Relaxed structures: Nb4CoPtAl6

Biaxial strain was applied to Nb4CoPtAl6 in the (0001) plane. Positive strain is tensile. The atoms and the rest of the lattice relaxed, so that the only stress is the imposed one.

Nb4CoPtAl6 (P-3m1), -0.8% biaxial strain in the (0001) plane, relaxed in r2SCAN (VASP):
{"group": "P-3m1", "cell": {"a": 5.114, "c": 7.922}, "sites": [["Al", "6i", 0.1684, 0.3369, 0.7409], ["Co", "1b", 0, 0, 0.5], ["Nb", "2d", "1/3", "2/3", 0.0702], ["Nb", "2d", "1/3", "2/3", 0.4283], ["Pt", "1a", 0, 0, 0]]}

Nb4CoPtAl6 (P-3m1), -0.8% biaxial strain in the (0001) plane, relaxed in PBEsol (VASP):
{"group": "P-3m1", "cell": {"a": 5.104, "c": 7.865}, "sites": [["Al", "6i", 0.1687, 0.3374, 0.7407], ["Co", "1b", 0, 0, 0.5], ["Nb", "2d", "1/3", "2/3", 0.0709], ["Nb", "2d", "1/3", "2/3", 0.4276], ["Pt", "1a", 0, 0, 0]]}

Nb4CoPtAl6 (P-3m1), -1.6% biaxial strain in the (0001) plane, relaxed in r2SCAN (VASP):
{"group": "P-3m1", "cell": {"a": 5.073, "c": 7.967}, "sites": [["Al", "6i", 0.1683, 0.3366, 0.7409], ["Co", "1b", 0, 0, 0.5], ["Nb", "2d", "1/3", "2/3", 0.07], ["Nb", "2d", "1/3", "2/3", 0.429], ["Pt", "1a", 0, 0, 0]]}

Nb4CoPtAl6 (P-3m1), -1.6% biaxial strain in the (0001) plane, relaxed in PBEsol (VASP):
{"group": "P-3m1", "cell": {"a": 5.063, "c": 7.913}, "sites": [["Al", "6i", 0.1686, 0.3371, 0.7407], ["Co", "1b", 0, 0, 0.5], ["Nb", "2d", "1/3", "2/3", 0.0707], ["Nb", "2d", "1/3", "2/3", 0.4282], ["Pt", "1a", 0, 0, 0]]}

Nb4CoPtAl6 (P-3m1), -2.4% biaxial strain in the (0001) plane, relaxed in r2SCAN (VASP):
{"group": "P-3m1", "cell": {"a": 5.032, "c": 8.012}, "sites": [["Al", "6i", 0.1682, 0.3365, 0.741], ["Co", "1b", 0, 0, 0.5], ["Nb", "2d", "1/3", "2/3", 0.0698], ["Nb", "2d", "1/3", "2/3", 0.4296], ["Pt", "1a", 0, 0, 0]]}

Nb4CoPtAl6 (P-3m1), -2.4% biaxial strain in the (0001) plane, relaxed in PBEsol (VASP):
{"group": "P-3m1", "cell": {"a": 5.022, "c": 7.962}, "sites": [["Al", "6i", 0.1685, 0.3369, 0.7408], ["Co", "1b", 0, 0, 0.5], ["Nb", "2d", "1/3", "2/3", 0.0704], ["Nb", "2d", "1/3", "2/3", 0.4289], ["Pt", "1a", 0, 0, 0]]}

Nb4CoPtAl6 (P-3m1), -2.4% biaxial strain in the (0001) plane, other dimensions held, relaxed in r2SCAN (VASP):
{"group": "P-3m1", "cell": {"a": 5.032, "c": 7.876}, "sites": [["Al", "6i", 0.1685, 0.3371, 0.7408], ["Co", "1b", 0, 0, 0.5], ["Nb", "2d", "1/3", "2/3", 0.0698], ["Nb", "2d", "1/3", "2/3", 0.4291], ["Pt", "1a", 0, 0, 0]]}

Nb4CoPtAl6 (P-3m1), -2.4% biaxial strain in the (0001) plane, other dimensions held, relaxed in PBEsol (VASP):
{"group": "P-3m1", "cell": {"a": 5.022, "c": 7.819}, "sites": [["Al", "6i", 0.1688, 0.3376, 0.7406], ["Co", "1b", 0, 0, 0.5], ["Nb", "2d", "1/3", "2/3", 0.0703], ["Nb", "2d", "1/3", "2/3", 0.4284], ["Pt", "1a", 0, 0, 0]]}
